Relaxed structures: HfSH2

In HfSH2, every S atom was replaced by Se or Te. Each began in the structure of HfSH2, and the atoms and the lattice relaxed within its symmetry.

HfSH2 (R3m), relaxed in r2SCAN (VASP):
{"group": "R3m", "cell": {"a": 3.409, "c": 12.966}, "sites": [["H", "3a", 0, 0, 0.394], ["H", "3a", 0, 0, 0.6915], ["Hf", "3a", 0, 0, 0.0006], ["S", "3a", 0, 0, 0.205]]}

HfSH2 (R3m), relaxed in PBEsol (VASP):
{"group": "R3m", "cell": {"a": 3.382, "c": 12.833}, "sites": [["H", "3a", 0, 0, 0.3949], ["H", "3a", 0, 0, 0.6938], ["Hf", "3a", 0, 0, 0.9993], ["S", "3a", 0, 0, 0.2032]]}

HfSH2 (R3m), relaxed in LDA (GPAW):
{"group": "R3m", "cell": {"a": 3.361, "c": 12.74}, "sites": [["H", "3a", 0, 0, 0.3056], ["H", "3a", 0, 0, 0.6048], ["Hf", "3a", 0, 0, 0.001], ["S", "3a", 0, 0, 0.7974]]}

HfSH2 (R3m), relaxed in mBEEF (VASP):
{"group": "R3m", "cell": {"a": 3.397, "c": 12.947}, "sites": [["H", "3a", 0, 0, 0.3088], ["H", "3a", 0, 0, 0.6065], ["Hf", "3a", 0, 0, 0.9995], ["S", "3a", 0, 0, 0.7941]]}

HfSH2 (R3m), relaxed in vdW-DF-cx (SIESTA):
{"group": "R3m", "cell": {"a": 3.397, "c": 12.929}, "sites": [["H", "3a", 0, 0, 0.3951], ["H", "3a", 0, 0, 0.6931], ["Hf", "3a", 0, 0, 0.9996], ["S", "3a", 0, 0, 0.2034]]}

HfSeH2 (R3m), relaxed in r2SCAN (VASP):
{"group": "R3m", "cell": {"a": 3.467, "c": 13.702}, "sites": [["H", "3a", 0, 0, 0.3914], ["H", "3a", 0, 0, 0.6907], ["Hf", "3a", 0, 0, 0.0033], ["Se", "3a", 0, 0, 0.2058]]}

HfSeH2 (R3m), relaxed in mBEEF (VASP):
{"group": "R3m", "cell": {"a": 3.454, "c": 13.688}, "sites": [["H", "3a", 0, 0, 0.3099], ["H", "3a", 0, 0, 0.609], ["Hf", "3a", 0, 0, 0.9969], ["Se", "3a", 0, 0, 0.793]]}

HfSeH2 (R3m), relaxed in vdW-DF-cx (SIESTA):
{"group": "R3m", "cell": {"a": 3.456, "c": 13.694}, "sites": [["H", "3a", 0, 0, 0.3924], ["H", "3a", 0, 0, 0.6918], ["Hf", "3a", 0, 0, 0.0027], ["Se", "3a", 0, 0, 0.2042]]}

HfTeH2 (R3m), relaxed in r2SCAN (VASP):
{"group": "R3m", "cell": {"a": 3.575, "c": 14.913}, "sites": [["H", "3a", 0, 0, 0.3877], ["H", "3a", 0, 0, 0.6892], ["Hf", "3a", 0, 0, 0.0072], ["Te", "3a", 0, 0, 0.2071]]}

HfTeH2 (R3m), relaxed in LDA (GPAW):
{"group": "R3m", "cell": {"a": 3.51, "c": 14.58}, "sites": [["H", "3a", 0, 0, 0.3095], ["H", "3a", 0, 0, 0.611], ["Hf", "3a", 0, 0, 0.9935], ["Te", "3a", 0, 0, 0.7948]]}

HfTeH2 (R3m), relaxed in mBEEF (VASP):
{"group": "R3m", "cell": {"a": 3.547, "c": 14.869}, "sites": [["H", "3a", 0, 0, 0.3118], ["H", "3a", 0, 0, 0.6124], ["Hf", "3a", 0, 0, 0.9929], ["Te", "3a", 0, 0, 0.7917]]}

HfTeH2 (R3m), relaxed in vdW-DF-cx (SIESTA):
{"group": "R3m", "cell": {"a": 3.562, "c": 14.878}, "sites": [["H", "3a", 0, 0, 0.3098], ["H", "3a", 0, 0, 0.6112], ["Hf", "3a", 0, 0, 0.9933], ["Te", "3a", 0, 0, 0.7946]]}

HfSeH2 (R3m), held on the lattice of HfSH2, relaxed in r2SCAN (VASP):
{"group": "R3m", "cell": {"a": 3.409, "c": 12.967}, "sites": [["H", "3a", 0, 0, 0.3076], ["H", "3a", 0, 0, 0.6063], ["Hf", "3a", 0, 0, 0.9976], ["Se", "3a", 0, 0, 0.7974]]}

HfSeH2 (R3m), held on the lattice of HfSH2, relaxed in PBEsol (VASP):
{"group": "R3m", "cell": {"a": 3.382, "c": 12.833}, "sites": [["H", "3a", 0, 0, 0.3052], ["H", "3a", 0, 0, 0.6053], ["Hf", "3a", 0, 0, 0.999], ["Se", "3a", 0, 0, 0.7993]]}

HfSeH2 (R3m), held on the lattice of HfSH2, relaxed in LDA (GPAW):
{"group": "R3m", "cell": {"a": 3.361, "c": 12.74}, "sites": [["H", "3a", 0, 0, 0.3048], ["H", "3a", 0, 0, 0.605], ["Hf", "3a", 0, 0, 0.9993], ["Se", "3a", 0, 0, 0.7996]]}

HfSeH2 (R3m), held on the lattice of HfSH2, relaxed in mBEEF (VASP):
{"group": "R3m", "cell": {"a": 3.397, "c": 12.95}, "sites": [["H", "3a", 0, 0, 0.3079], ["H", "3a", 0, 0, 0.6067], ["Hf", "3a", 0, 0, 0.9976], ["Se", "3a", 0, 0, 0.7966]]}

HfSeH2 (R3m), held on the lattice of HfSH2, relaxed in vdW-DF-cx (SIESTA):
{"group": "R3m", "cell": {"a": 3.397, "c": 12.929}, "sites": [["H", "3a", 0, 0, 0.3056], ["H", "3a", 0, 0, 0.6056], ["Hf", "3a", 0, 0, 0.9985], ["Se", "3a", 0, 0, 0.7991]]}
